Computed properties of Pd2Cu2Ag3 (Cm)

Pd2Cu2Ag3 was derived from Pd2Ag5 (C2/m) by replacing 40% of the Ag by Cu in an ordered pattern.

We optimised the atoms and lattice with plane-wave r2SCAN in VASP, keeping the symmetry. For comparison we relaxed it with PBEsol (GPAW), the machine-learned potential PET-OMat-S and SOGGA (VASP).

Computing times, on virtual CPUs of a shared Intel Xeon server
Method | k-points | One run
r2SCAN (VASP) | 10×10×6 | not given
PBEsol (GPAW) | 10×10×6 | 3.2 min on 8 CPUs
SOGGA (VASP) | 10×10×6 | not given
PET-OMat-S | n/a | under 1 s on 1 CPU
One run is the wall time to compute the 7-atom cell from scratch, at fixed geometry with those k-points, plus any analysis of its bands, orbitals and charges, which differs between methods.

SOGGA is a GGA for solids, which keeps the gradient expansion to second order. The density of states is a broadened average over interpolated bands, and can be 20% or more from the value at the Fermi level itself.

The crystal is monoclinic, Cm (No. 8), with a = 8.892 Å, b = 3.836 Å, c = 6.225 Å, β = 98.2°. Its sites are Pd 2a (0.564, 0, 0.717), 2a (0.430, 0, 0.286); Cu 2a (0.998, 0, 0.994), 2a (0.863, 0, 0.574); Ag 2a (0.144, 0, 0.432), 2a (0.713, 0, 0.142), 2a (0.288, 0, 0.854).

At 0 K, PET-OMat-S finds no imaginary vibration in a supercell of 56 atoms. Its r2SCAN energy of mixing from Pd2Ag5 and Pd2Cu5 in the C2/m structure is +62 meV/atom.

Formation energy (eV/atom): r2SCAN gives −0.022, PBEsol gives −0.017, PET-OMat-S gives −0.028, SOGGA gives −0.011
Volume per atom (Å³): r2SCAN gives 15.01, PBEsol gives 14.61, PET-OMat-S gives 15.38, SOGGA gives 14.37
Bulk modulus (GPa): PET-OMat-S gives 121
Density of states within 0.4 eV of E_F (states/eV per atom): r2SCAN gives 0.28, PBEsol gives 0.30, SOGGA gives 0.30

It has no band gap in r2SCAN.